Computed properties of Na2Se5 (C2/m)

Na2Se5 was modelled from Rb2Te5 (C2/m) by replacing Rb by Na, then replacing Te by Se.

Method
We optimised the atoms and lattice with plane-wave r2SCAN in our DFT code, keeping the symmetry. For comparison we relaxed it with the hybrid HSE06 (our DFT code), PBEsol (our DFT code) and the machine-learned potential SevenNet-l3i5.

Computing times, on virtual CPUs of a shared Intel Xeon server
Method | k-points | One run
r2SCAN (our DFT code) | 6×6×7 | 3.1 min on 1 CPU
PBEsol (our DFT code) | 6×6×7 | 2.3 min on 1 CPU
MN15-L (VASP) | 6×6×7 | not given
TPSS (VASP) | 6×6×7 | not given
HSE06 (our DFT code) | 3×3×3 | 2.6 min on 1 CPU
SevenNet-l3i5 | n/a | under 1 s on 1 CPU
One run is the wall time to compute the 7-atom cell from scratch, at fixed geometry with those k-points, plus any analysis of its bands, orbitals and charges, which differs between methods. Semilocal runs correct the energies, forces and stresses of HSE06 (our DFT code) for a coarse k-mesh, and a single run's time leaves them out.

The HSE06 k-mesh is coarse, which can put its gap about 0.05 eV off.

Structure
data_Na2Se5
_symmetry_space_group_name_H-M 'C2/m'
_symmetry_Int_Tables_number 12
_cell_length_a 9.338
_cell_length_b 7.96
_cell_length_c 5.178
_cell_angle_alpha 90
_cell_angle_beta 112.65
_cell_angle_gamma 90
loop_
_atom_site_label
_atom_site_fract_x
_atom_site_fract_y
_atom_site_fract_z
Na1 0.3124 0 0.6354
Se1 0 0 0
Se2 0.4117 0.2579 0.263

Stability
At 0 K, r2SCAN finds it unstable, with imaginary vibration at the zone centre (down to 33i cm⁻¹), though PBEsol finds no imaginary vibration at the zone centre.

Properties
Property | Method and value
Band gap (eV) | r2SCAN gives 0.61, HSE06 gives 1.10, PBEsol gives 0.04
Formation energy (eV/atom) | r2SCAN gives −0.554, HSE06 gives −0.496, PBEsol gives −0.479, SevenNet-l3i5 gives −0.484
Volume per atom (Å³) | r2SCAN gives 25.37, HSE06 gives 25.42, PBEsol gives 24.20, SevenNet-l3i5 gives 26.25
Bulk modulus (GPa) | PBEsol gives 29
Harmonic-mean electron mass (m_e) | r2SCAN gives 0.262, HSE06 gives 0.279
Harmonic-mean hole mass (m_e) | r2SCAN gives 0.42, HSE06 gives 0.41

In r2SCAN the gap is indirect; the valence edge is mainly Se p; the conduction edge is mainly Se p.